Crystal record: HfZrNb2N4 (Cmmm)

HfZrNb2N4 was modelled from HfZrTi2N4 (Cmmm; itself made from HfN by substitution) by replacing Ti by Nb.

How was it computed?
The geometry is from PBEsol (420 eV cutoff) under symmetry constraints. Values from the machine-learned potential PET-OMat-S and r2SCAN follow a separate relaxation.

Computing times, on virtual CPUs of a shared Intel Xeon (Granite Rapids) server
Method | k-points | One run
PBEsol | 8×8×13 | 1.7 min on 1 CPU
r2SCAN | 8×8×13 | 2.2 min on 1 CPU
HSE06 | 5×5×7 | 3.7 min on 2 CPUs
PET-OMat-S | n/a | under 1 s on 1 CPU
One run is the wall time to compute the 8-atom cell from scratch, at fixed geometry with those k-points, plus any analysis of its bands, orbitals and charges, which differs between methods.

A machine-learned potential finds that this structure, once disturbed, distorts and gains at least 10 meV per atom. The density of states is a broadened average over interpolated bands, and can be 20% or more from the value at the Fermi level itself.

Where are the atoms?
The crystal is orthorhombic, Cmmm (No. 65), with a = 6.292 Å, b = 8.912 Å, c = 3.151 Å. Its sites are N 4i (0, 0.252, 0), 4h (0.255, 0, 1/2); Nb 4f (1/4, 1/4, 1/2); Zr 2a (0, 0, 0); Hf 2b (0, 1/2, 0).

What is known of its stability?
At 0 K, PET-OMat-S finds it unstable, with imaginary vibration at the zone centre (down to 47i cm⁻¹).

What does the calculation predict?
Method | Formation energy (eV/atom) | Volume per atom (Å³) | Bulk modulus (GPa) | Density of states at E_F (states/eV per atom)
PBEsol | −1.531 | 11.04 | n/a | 0.43
PET-OMat-S | −1.371 | 11.46 | 264 | n/a
r2SCAN | −1.512 | 11.28 | n/a | 0.43

It has no band gap in PBEsol.